Ge2H12Ga2N2 (P21/c)

Ge2H12Ga2N2 was built from C2H12B2N2 (P21/c) by replacing C by Ge, then replacing B by Ga.

Method
The geometry is from r2SCAN+rVV10 (our DFT code, 500 eV cutoff) under symmetry constraints. Single-point runs followed with the hybrid HSE06 (our DFT code). Values from rVV10 (our DFT code) follow a separate relaxation.

Computing times, on virtual CPUs of a shared AMD EPYC server
Method | k-points | One run
r2SCAN+rVV10 (our DFT code) | 5×3×2 | 40 s on 2 CPUs
r2SCAN+rVV10 (VASP) | 5×3×2 | not given
rVV10 (our DFT code) | 5×3×2 | 53 s on 1 CPU
rSCAN (VASP) | 5×3×2 | not given
HSE06 (our DFT code) | 4×2×2 | 84 s on 2 CPUs
HISS (our DFT code) | 4×2×2 | 88 s on 2 CPUs
One run is the wall time to compute the 36-atom cell from scratch, at fixed geometry with those k-points, plus any analysis of its bands, orbitals and charges, which differs between methods. Semilocal runs correct the energies, forces and stresses of HSE06 (our DFT code) and HISS (our DFT code) for a coarse k-mesh, and a single run's time leaves them out.

An atom moved by 1.4 Å as the cell relaxed, so its bonds may not be those that it was built with. The cell's proportions changed by 27% as it relaxed. The HSE06 k-mesh is coarse, which can put its gap about 0.05 eV off.

Properties
Band gap (eV): r2SCAN+rVV10 gives 3.94, HSE06 gives 4.65, rVV10 gives 3.45
Formation energy (eV/atom): r2SCAN+rVV10 gives −0.074, rVV10 gives −0.052
Volume per atom (Å³): r2SCAN+rVV10 gives 12.12, rVV10 gives 12.25
Harmonic-mean electron mass (m_e): rVV10 gives 0.733

In r2SCAN+rVV10 the gap is indirect; the valence edge is mainly Ge p, H s and Ga p. The hybrid HISS in our DFT code disagrees on the harmonic-mean electron mass, giving 1.046 m_e.

Stability
At 0 K, rVV10 finds almost no stiffness against one strain.

Structure
data_Ge2H12Ga2N2
_symmetry_space_group_name_H-M 'P21/c'
_symmetry_Int_Tables_number 14
_cell_length_a 4.765
_cell_length_b 7.406
_cell_length_c 13.01
_cell_angle_alpha 90
_cell_angle_beta 108.1
_cell_angle_gamma 90
loop_
_atom_site_label
_atom_site_fract_x
_atom_site_fract_y
_atom_site_fract_z
H1 0.2326 0.6868 0.0793
H2 0.5097 0.335 0.3753
H3 0.2015 0.1908 0.0315
H4 0.7072 0.0751 0.0982
H5 0.0205 0.5697 0.165
H6 0.3412 0.0192 0.2177
Ga1 0.295 0.0196 0.3312
Ge1 0.527 0.2486 0.0621
N1 0.5554 0.2164 0.4172